Computed properties of Ta2Nb2Se5Te3 (P3m1)

This crystal was built from Ta2W2Se5Te3 (P3m1; itself made from WSe2 by substitution) by replacing W by Nb.

How was it computed?
The geometry is from PBE+D3(BJ) (VASP, 450 eV cutoff) under symmetry constraints.

Computing times, on virtual CPUs of a shared server
Method | k-points | One run
PBE+D3(BJ) (VASP) | 10×10×1 | 2.5 min on 2 CPUs
One run is the wall time to compute the 12-atom cell from scratch, at fixed geometry with those k-points, plus any analysis of its bands, orbitals and charges, which differs between methods.

The density of states is a broadened average over interpolated bands, and can be 20% or more from the value at the Fermi level itself. The orbitals' densities at the program's own Fermi level add up to more than the PBE+D3(BJ) density of states. Two such values in three are over 10% too low, and some by half.

Where are the atoms?
{"space_group": "P3m1 (No. 156)", "abc_angstrom": [3.483, 3.483, 26.07], "angles": [90, 90, 120], "sites": [["Se", "1a", 0, 0, 0.1886], ["Se", "1c", 0.6667, 0.3333, 0.9336], ["Se", "1a", 0, 0, 0.6934], ["Se", "1c", 0.6667, 0.3333, 0.8061], ["Se", "1a", 0, 0, 0.5662], ["Te", "1c", 0.6667, 0.3333, 0.4514], ["Te", "1c", 0.6667, 0.3333, 0.3042], ["Te", "1a", 0, 0, 0.052], ["Ta", "1a", 0, 0, 0.378], ["Ta", "1a", 0, 0, 0.8699], ["Nb", "1c", 0.6667, 0.3333, 0.1264], ["Nb", "1c", 0.6667, 0.3333, 0.63]]}

What does the calculation predict?
Property | PBE+D3(BJ)
Formation energy (eV/atom) | −0.635
Volume per atom (Å³) | 22.82
Density of states within 0.4 eV of E_F (states/eV per atom) | 0.78

It has no band gap in PBE+D3(BJ), and the states at the Fermi level are mainly Nb d and Ta d.